Relaxed structures: Zr5Ru4In

A uniaxial stress strained Zr5Ru4In along [100]. Positive strain is tensile. Indices refer to the conventional cell of the ordered crystal (P4/mmm). The atoms and the rest of the lattice relaxed, so that the only stress is the imposed one.

Zr5Ru4In (P4/mmm), relaxed in mBEEF (VASP):
{"group": "P4/mmm", "cell": {"a": 3.227, "c": 17.352}, "sites": [["In", "1d", 0.5, 0.5, 0.5], ["Ru", "2h", 0.5, 0.5, 0.0932], ["Ru", "2h", 0.5, 0.5, 0.2805], ["Zr", "1a", 0, 0, 0], ["Zr", "2g", 0, 0, 0.188], ["Zr", "2g", 0, 0, 0.3757]]}

Zr5Ru4In (P4/mmm), relaxed in HSE06 (our DFT code):
{"group": "P4/mmm", "cell": {"a": 3.232, "c": 17.341}, "sites": [["In", "1d", 0.5, 0.5, 0.5], ["Ru", "2h", 0.5, 0.5, 0.0933], ["Ru", "2h", 0.5, 0.5, 0.2805], ["Zr", "1a", 0, 0, 0], ["Zr", "2g", 0, 0, 0.1881], ["Zr", "2g", 0, 0, 0.3756]]}

Zr5Ru4In (P4/mmm), -2.4% uniaxial strain along [100], relaxed in r2SCAN (our DFT code):
{"group": "Pmmm", "cell": {"a": 3.166, "b": 3.246, "c": 17.674}, "sites": [["In", "1h", 0.5, 0.5, 0.5], ["Ru", "2t", 0.5, 0.5, 0.0927], ["Ru", "2t", 0.5, 0.5, 0.2789], ["Zr", "1a", 0, 0, 0], ["Zr", "2q", 0, 0, 0.1869], ["Zr", "2q", 0, 0, 0.3736]]}

Zr5Ru4In (P4/mmm), -2.4% uniaxial strain along [100], relaxed in PBEsol (our DFT code):
{"group": "Pmmm", "cell": {"a": 3.139, "b": 3.225, "c": 17.451}, "sites": [["In", "1h", 0.5, 0.5, 0.5], ["Ru", "2t", 0.5, 0.5, 0.0932], ["Ru", "2t", 0.5, 0.5, 0.28], ["Zr", "1a", 0, 0, 0], ["Zr", "2q", 0, 0, 0.1876], ["Zr", "2q", 0, 0, 0.3748]]}

Zr5Ru4In (P4/mmm), -2.4% uniaxial strain along [100], relaxed in mBEEF (VASP):
{"group": "Pmmm", "cell": {"a": 3.149, "b": 3.227, "c": 17.657}, "sites": [["In", "1h", 0.5, 0.5, 0.5], ["Ru", "2t", 0.5, 0.5, 0.0925], ["Ru", "2t", 0.5, 0.5, 0.2784], ["Zr", "1a", 0, 0, 0], ["Zr", "2q", 0, 0, 0.1868], ["Zr", "2q", 0, 0, 0.3733]]}

Zr5Ru4In (P4/mmm), -2.4% uniaxial strain along [100], relaxed in HSE06 (our DFT code):
{"group": "Pmmm", "cell": {"a": 3.154, "b": 3.217, "c": 17.839}, "sites": [["In", "1h", 0.5, 0.5, 0.5], ["Ru", "2t", 0.5, 0.5, 0.0916], ["Ru", "2t", 0.5, 0.5, 0.2759], ["Zr", "1a", 0, 0, 0], ["Zr", "2q", 0, 0, 0.1853], ["Zr", "2q", 0, 0, 0.3707]]}

Zr5Ru4In (P4/mmm), -1.2% uniaxial strain along [100], relaxed in r2SCAN (our DFT code):
{"group": "Pmmm", "cell": {"a": 3.205, "b": 3.248, "c": 17.492}, "sites": [["In", "1h", 0.5, 0.5, 0.5], ["Ru", "2t", 0.5, 0.5, 0.0932], ["Ru", "2t", 0.5, 0.5, 0.2804], ["Zr", "1a", 0, 0, 0], ["Zr", "2q", 0, 0, 0.1878], ["Zr", "2q", 0, 0, 0.3753]]}

Zr5Ru4In (P4/mmm), -1.2% uniaxial strain along [100], relaxed in PBEsol (our DFT code):
{"group": "Pmmm", "cell": {"a": 3.178, "b": 3.222, "c": 17.322}, "sites": [["In", "1h", 0.5, 0.5, 0.5], ["Ru", "2t", 0.5, 0.5, 0.0934], ["Ru", "2t", 0.5, 0.5, 0.2808], ["Zr", "1a", 0, 0, 0], ["Zr", "2q", 0, 0, 0.1881], ["Zr", "2q", 0, 0, 0.3757]]}

Zr5Ru4In (P4/mmm), -1.2% uniaxial strain along [100], relaxed in mBEEF (VASP):
{"group": "Pmmm", "cell": {"a": 3.188, "b": 3.231, "c": 17.444}, "sites": [["In", "1h", 0.5, 0.5, 0.5], ["Ru", "2t", 0.5, 0.5, 0.0932], ["Ru", "2t", 0.5, 0.5, 0.2802], ["Zr", "1a", 0, 0, 0], ["Zr", "2q", 0, 0, 0.1878], ["Zr", "2q", 0, 0, 0.3752]]}

Zr5Ru4In (P4/mmm), -1.2% uniaxial strain along [100], relaxed in HSE06 (our DFT code):
{"group": "Pmmm", "cell": {"a": 3.193, "b": 3.236, "c": 17.433}, "sites": [["In", "1h", 0.5, 0.5, 0.5], ["Ru", "2t", 0.5, 0.5, 0.0931], ["Ru", "2t", 0.5, 0.5, 0.2799], ["Zr", "1a", 0, 0, 0], ["Zr", "2q", 0, 0, 0.1877], ["Zr", "2q", 0, 0, 0.375]]}

Zr5Ru4In (P4/mmm), +1.2% uniaxial strain along [100], relaxed in r2SCAN (our DFT code):
{"group": "Pmmm", "cell": {"a": 3.239, "b": 3.283, "c": 17.293}, "sites": [["In", "1h", 0.5, 0.5, 0.5], ["Ru", "2t", 0.5, 0.5, 0.0937], ["Ru", "2t", 0.5, 0.5, 0.2817], ["Zr", "1a", 0, 0, 0], ["Zr", "2q", 0, 0, 0.1886], ["Zr", "2q", 0, 0, 0.3766]]}

Zr5Ru4In (P4/mmm), +1.2% uniaxial strain along [100], relaxed in PBEsol (our DFT code):
{"group": "Pmmm", "cell": {"a": 3.211, "b": 3.255, "c": 17.131}, "sites": [["In", "1h", 0.5, 0.5, 0.5], ["Ru", "2t", 0.5, 0.5, 0.0938], ["Ru", "2t", 0.5, 0.5, 0.2819], ["Zr", "1a", 0, 0, 0], ["Zr", "2q", 0, 0, 0.1888], ["Zr", "2q", 0, 0, 0.3767]]}

Zr5Ru4In (P4/mmm), +1.2% uniaxial strain along [100], relaxed in mBEEF (VASP):
{"group": "Pmmm", "cell": {"a": 3.221, "b": 3.266, "c": 17.271}, "sites": [["In", "1h", 0.5, 0.5, 0.5], ["Ru", "2t", 0.5, 0.5, 0.0931], ["Ru", "2t", 0.5, 0.5, 0.2807], ["Zr", "1a", 0, 0, 0], ["Zr", "2q", 0, 0, 0.1881], ["Zr", "2q", 0, 0, 0.376]]}

Zr5Ru4In (P4/mmm), +1.2% uniaxial strain along [100], relaxed in HSE06 (our DFT code):
{"group": "Pmmm", "cell": {"a": 3.228, "b": 3.271, "c": 17.247}, "sites": [["In", "1h", 0.5, 0.5, 0.5], ["Ru", "2t", 0.5, 0.5, 0.0935], ["Ru", "2t", 0.5, 0.5, 0.2812], ["Zr", "1a", 0, 0, 0], ["Zr", "2q", 0, 0, 0.1884], ["Zr", "2q", 0, 0, 0.3762]]}

Zr5Ru4In (P4/mmm), +2.4% uniaxial strain along [100], relaxed in r2SCAN (our DFT code):
{"group": "Pmmm", "cell": {"a": 3.237, "b": 3.321, "c": 17.18}, "sites": [["In", "1h", 0.5, 0.5, 0.5], ["Ru", "2t", 0.5, 0.5, 0.094], ["Ru", "2t", 0.5, 0.5, 0.2826], ["Zr", "1a", 0, 0, 0], ["Zr", "2q", 0, 0, 0.1891], ["Zr", "2q", 0, 0, 0.3774]]}

Zr5Ru4In (P4/mmm), +2.4% uniaxial strain along [100], relaxed in PBEsol (our DFT code):
{"group": "Pmmm", "cell": {"a": 3.207, "b": 3.294, "c": 17.023}, "sites": [["In", "1h", 0.5, 0.5, 0.5], ["Ru", "2t", 0.5, 0.5, 0.094], ["Ru", "2t", 0.5, 0.5, 0.2827], ["Zr", "1a", 0, 0, 0], ["Zr", "2q", 0, 0, 0.1892], ["Zr", "2q", 0, 0, 0.3774]]}

Zr5Ru4In (P4/mmm), +2.4% uniaxial strain along [100], relaxed in mBEEF (VASP):
{"group": "Pmmm", "cell": {"a": 3.216, "b": 3.304, "c": 17.187}, "sites": [["In", "1h", 0.5, 0.5, 0.5], ["Ru", "2t", 0.5, 0.5, 0.0931], ["Ru", "2t", 0.5, 0.5, 0.281], ["Zr", "1a", 0, 0, 0], ["Zr", "2q", 0, 0, 0.1883], ["Zr", "2q", 0, 0, 0.3763]]}

Zr5Ru4In (P4/mmm), +2.4% uniaxial strain along [100], relaxed in HSE06 (our DFT code):
{"group": "Pmmm", "cell": {"a": 3.226, "b": 3.309, "c": 17.138}, "sites": [["In", "1h", 0.5, 0.5, 0.5], ["Ru", "2t", 0.5, 0.5, 0.0938], ["Ru", "2t", 0.5, 0.5, 0.282], ["Zr", "1a", 0, 0, 0], ["Zr", "2q", 0, 0, 0.1889], ["Zr", "2q", 0, 0, 0.377]]}

Zr5Ru4In (P4/mmm), +2.4% uniaxial strain along [100], other dimensions held, relaxed in r2SCAN (our DFT code):
{"group": "Pmmm", "cell": {"a": 3.244, "b": 3.321, "c": 17.39}, "sites": [["In", "1h", 0.5, 0.5, 0.5], ["Ru", "2t", 0.5, 0.5, 0.0935], ["Ru", "2t", 0.5, 0.5, 0.2811], ["Zr", "1a", 0, 0, 0], ["Zr", "2q", 0, 0, 0.1882], ["Zr", "2q", 0, 0, 0.3758]]}

Zr5Ru4In (P4/mmm), +2.4% uniaxial strain along [100], other dimensions held, relaxed in PBEsol (our DFT code):
{"group": "Pmmm", "cell": {"a": 3.216, "b": 3.294, "c": 17.227}, "sites": [["In", "1h", 0.5, 0.5, 0.5], ["Ru", "2t", 0.5, 0.5, 0.0935], ["Ru", "2t", 0.5, 0.5, 0.2813], ["Zr", "1a", 0, 0, 0], ["Zr", "2q", 0, 0, 0.1883], ["Zr", "2q", 0, 0, 0.3758]]}

Zr5Ru4In (P4/mmm), +2.4% uniaxial strain along [100], other dimensions held, relaxed in mBEEF (VASP):
{"group": "Pmmm", "cell": {"a": 3.227, "b": 3.304, "c": 17.345}, "sites": [["In", "1h", 0.5, 0.5, 0.5], ["Ru", "2t", 0.5, 0.5, 0.0931], ["Ru", "2t", 0.5, 0.5, 0.2805], ["Zr", "1a", 0, 0, 0], ["Zr", "2q", 0, 0, 0.1879], ["Zr", "2q", 0, 0, 0.3754]]}

Zr5Ru4In (P4/mmm), +2.4% uniaxial strain along [100], other dimensions held, relaxed in HSE06 (our DFT code):
{"group": "Pmmm", "cell": {"a": 3.232, "b": 3.309, "c": 17.338}, "sites": [["In", "1h", 0.5, 0.5, 0.5], ["Ru", "2t", 0.5, 0.5, 0.0933], ["Ru", "2t", 0.5, 0.5, 0.2806], ["Zr", "1a", 0, 0, 0], ["Zr", "2q", 0, 0, 0.188], ["Zr", "2q", 0, 0, 0.3754]]}
